Relaxed structures: Cd2AsBr

In a sheet of Cd2AsBr, every Br atom was replaced by Cl or I. Each began in the structure of Cd2AsBr, and the atoms and the in-plane lattice relaxed within its symmetry.

A sheet of Cd2AsBr, relaxed in PBE (VASP):
4
Lattice="0 4.5104 0 -3.9062 -2.2552 0 0 0 17.0407" pbc="T T F"
Cd -2.604 0 6.567
As -1.302 2.255 6.633
Cd -1.302 2.255 9.22
Br 0 0 10.501

A sheet of Cd2AsCl, relaxed in PBE (VASP):
4
Lattice="0 4.4855 0 -3.8846 -2.2428 0 0 0 16.8307" pbc="T T F"
Cd -2.59 0 6.496
As -1.295 2.243 6.573
Cd -1.295 2.243 9.16
Cl 0 0 10.246

A sheet of Cd2AsI, relaxed in PBE (VASP):
4
Lattice="0 4.5536 0 -3.9435 -2.2768 0 0 0 17.0715" pbc="T T F"
Cd -2.629 0 6.53
As -1.315 2.277 6.552
Cd -1.315 2.277 9.132
I 0 0 10.668

A sheet of Cd2AsI, held on the lattice of Cd2AsBr, relaxed in PBE (VASP):
4
Lattice="0 4.5103 0 -3.906 -2.2551 0 0 0 17.0407" pbc="T T F"
Cd -2.604 0 6.525
As -1.302 2.255 6.559
Cd -1.302 2.255 9.14
I 0 0 10.697
